Relaxed structures: Hf2Pt9Zn

In Hf2Pt9Zn, one Hf atom in 8 was replaced by Sc, Ti or Zr. All runs used one cell of 48 atoms, in which the atoms and the lattice relaxed.

Hf2Pt9Zn (P4/mmm), relaxed in r2SCAN:
{"group": "P4/mmm", "cell": {"a": 3.982, "c": 11.829}, "sites": [["Hf", "2g", 0, 0, 0.3266], ["Pt", "1c", 0.5, 0.5, 0], ["Pt", "2e", 0, 0.5, 0.5], ["Pt", "2h", 0.5, 0.5, 0.3315], ["Pt", "4i", 0, 0.5, 0.1625], ["Zn", "1a", 0, 0, 0]]}

Hf2Pt9Zn (P4/mmm), relaxed in PBEsol:
{"group": "P4/mmm", "cell": {"a": 3.96, "c": 11.774}, "sites": [["Hf", "2g", 0, 0, 0.3269], ["Pt", "1c", 0.5, 0.5, 0], ["Pt", "2e", 0, 0.5, 0.5], ["Pt", "2h", 0.5, 0.5, 0.3314], ["Pt", "4i", 0, 0.5, 0.1626], ["Zn", "1a", 0, 0, 0]]}

Sc substituting for Hf in Hf2Pt9Zn (P4/mmm), 1 in 8, relaxed in r2SCAN:
{"group": "I4mm", "cell": {"a": 7.96, "c": 23.646}, "sites": [["Hf", "2a", 0, 0, 0.3363], ["Hf", "2a", 0, 0, 0.6633], ["Hf", "2a", 0, 0, 0.8367], ["Hf", "4b", 0, 0.5, 0.1632], ["Hf", "4b", 0, 0.5, 0.3364], ["Pt", "8c", 0.2498, 0.2498, 0.6656], ["Pt", "8c", 0.2499, 0.2499, 0], ["Pt", "8c", 0.2499, 0.2499, 0.8344], ["Pt", "8d", 0, 0.2499, 0.75], ["Pt", "8d", 0, 0.25, 0.5812], ["Pt", "8d", 0, 0.25, 0.4188], ["Pt", "8d", 0, 0.2501, 0.9188], ["Pt", "8d", 0, 0.2503, 0.0811], ["Pt", "8d", 0, 0.2505, 0.2501], ["Sc", "2a", 0, 0, 0.1633], ["Zn", "2a", 0, 0, 0.0006], ["Zn", "2a", 0, 0, 0.5], ["Zn", "4b", 0, 0.5, 0.0003]]}

Sc substituting for Hf in Hf2Pt9Zn (P4/mmm), 1 in 8, relaxed in PBEsol:
{"group": "I4mm", "cell": {"a": 7.913, "c": 23.532}, "sites": [["Hf", "2a", 0, 0, 0.3361], ["Hf", "2a", 0, 0, 0.6635], ["Hf", "2a", 0, 0, 0.8365], ["Hf", "4b", 0, 0.5, 0.1634], ["Hf", "4b", 0, 0.5, 0.3362], ["Pt", "8c", 0.2498, 0.2498, 0], ["Pt", "8c", 0.2499, 0.2499, 0.6656], ["Pt", "8c", 0.25, 0.25, 0.8344], ["Pt", "8d", 0, 0.2499, 0.75], ["Pt", "8d", 0, 0.25, 0.5812], ["Pt", "8d", 0, 0.25, 0.4188], ["Pt", "8d", 0, 0.2501, 0.0812], ["Pt", "8d", 0, 0.2501, 0.9188], ["Pt", "8d", 0, 0.2503, 0.2501], ["Sc", "2a", 0, 0, 0.1635], ["Zn", "2a", 0, 0, 0.0005], ["Zn", "2a", 0, 0, 0.5], ["Zn", "4b", 0, 0.5, 0.0003]]}

Ti substituting for Hf in Hf2Pt9Zn (P4/mmm), 1 in 8, relaxed in r2SCAN:
{"group": "I4mm", "cell": {"a": 7.948, "c": 23.63}, "sites": [["Hf", "2a", 0, 0, 0.3368], ["Hf", "2a", 0, 0, 0.6633], ["Hf", "2a", 0, 0, 0.8365], ["Hf", "4b", 0, 0.5, 0.1635], ["Hf", "4b", 0, 0.5, 0.3361], ["Pt", "8c", 0.2474, 0.2474, 0.1658], ["Pt", "8c", 0.2492, 0.2492, 0.0003], ["Pt", "8c", 0.2497, 0.2497, 0.334], ["Pt", "8d", 0, 0.2465, 0.0825], ["Pt", "8d", 0, 0.2475, 0.2492], ["Pt", "8d", 0, 0.2502, 0.9185], ["Pt", "8d", 0, 0.2503, 0.4189], ["Pt", "8d", 0, 0.2503, 0.7496], ["Pt", "8d", 0, 0.2507, 0.5815], ["Ti", "2a", 0, 0, 0.1617], ["Zn", "2a", 0, 0, 0.5001], ["Zn", "2a", 0, 0, 0.9996], ["Zn", "4b", 0, 0.5, 0.0008]]}

Ti substituting for Hf in Hf2Pt9Zn (P4/mmm), 1 in 8, relaxed in PBEsol:
{"group": "I4mm", "cell": {"a": 7.903, "c": 23.515}, "sites": [["Hf", "2a", 0, 0, 0.3366], ["Hf", "2a", 0, 0, 0.6634], ["Hf", "2a", 0, 0, 0.8363], ["Hf", "4b", 0, 0.5, 0.1637], ["Hf", "4b", 0, 0.5, 0.336], ["Pt", "8c", 0.2474, 0.2474, 0.1657], ["Pt", "8c", 0.2491, 0.2491, 0.0003], ["Pt", "8c", 0.2497, 0.2497, 0.334], ["Pt", "8d", 0, 0.2465, 0.0826], ["Pt", "8d", 0, 0.2475, 0.2491], ["Pt", "8d", 0, 0.2502, 0.9185], ["Pt", "8d", 0, 0.2503, 0.4189], ["Pt", "8d", 0, 0.2504, 0.7496], ["Pt", "8d", 0, 0.2507, 0.5815], ["Ti", "2a", 0, 0, 0.162], ["Zn", "2a", 0, 0, 0.5001], ["Zn", "2a", 0, 0, 0.9996], ["Zn", "4b", 0, 0.5, 0.0007]]}

Zr substituting for Hf in Hf2Pt9Zn (P4/mmm), 1 in 8, relaxed in r2SCAN:
{"group": "I4mm", "cell": {"a": 7.968, "c": 23.665}, "sites": [["Hf", "2a", 0, 0, 0.3365], ["Hf", "2a", 0, 0, 0.6633], ["Hf", "2a", 0, 0, 0.8368], ["Hf", "4b", 0, 0.5, 0.1633], ["Hf", "4b", 0, 0.5, 0.3369], ["Pt", "8c", 0.2496, 0.2496, 0.6657], ["Pt", "8c", 0.2497, 0.2497, 0.4999], ["Pt", "8c", 0.25, 0.25, 0.8344], ["Pt", "8d", 0, 0.2498, 0.4187], ["Pt", "8d", 0, 0.2498, 0.5813], ["Pt", "8d", 0, 0.2499, 0.7501], ["Pt", "8d", 0, 0.2499, 0.9188], ["Pt", "8d", 0, 0.2506, 0.2502], ["Pt", "8d", 0, 0.2507, 0.081], ["Zn", "2a", 0, 0, 0.0002], ["Zn", "2a", 0, 0, 0.5], ["Zn", "4b", 0, 0.5, 0.4998], ["Zr", "2a", 0, 0, 0.1631]]}

Zr substituting for Hf in Hf2Pt9Zn (P4/mmm), 1 in 8, relaxed in PBEsol:
{"group": "I4mm", "cell": {"a": 7.922, "c": 23.55}, "sites": [["Hf", "2a", 0, 0, 0.3364], ["Hf", "2a", 0, 0, 0.6635], ["Hf", "2a", 0, 0, 0.8366], ["Hf", "4b", 0, 0.5, 0.1635], ["Hf", "4b", 0, 0.5, 0.3366], ["Pt", "8c", 0.2497, 0.2497, 0.6657], ["Pt", "8c", 0.2498, 0.2498, 0.4999], ["Pt", "8c", 0.25, 0.25, 0.8344], ["Pt", "8d", 0, 0.2499, 0.4187], ["Pt", "8d", 0, 0.2499, 0.5813], ["Pt", "8d", 0, 0.2499, 0.7501], ["Pt", "8d", 0, 0.2499, 0.9188], ["Pt", "8d", 0, 0.2504, 0.2501], ["Pt", "8d", 0, 0.2505, 0.0811], ["Zn", "2a", 0, 0, 0.0001], ["Zn", "2a", 0, 0, 0.5], ["Zn", "4b", 0, 0.5, 0.4999], ["Zr", "2a", 0, 0, 0.1634]]}
